Relaxed structures: BiTaO4

In BiTaO4, every Bi atom was replaced by P or As. Each began in the structure of BiTaO4, and the atoms and the lattice relaxed within its symmetry.

PTaO4 (Cmmm), unstable to distortion according to a learned potential, relaxed in PBE (ABINIT):
{"group": "Cmmm", "cell": {"a": 6.6, "b": 6.796, "c": 3.057}, "sites": [["O", "4h", 0.1994, 0, 0.5], ["O", "4i", 0, 0.3053, 0], ["P", "2a", 0, 0, 0], ["Ta", "2c", 0, 0.5, 0.5]]}
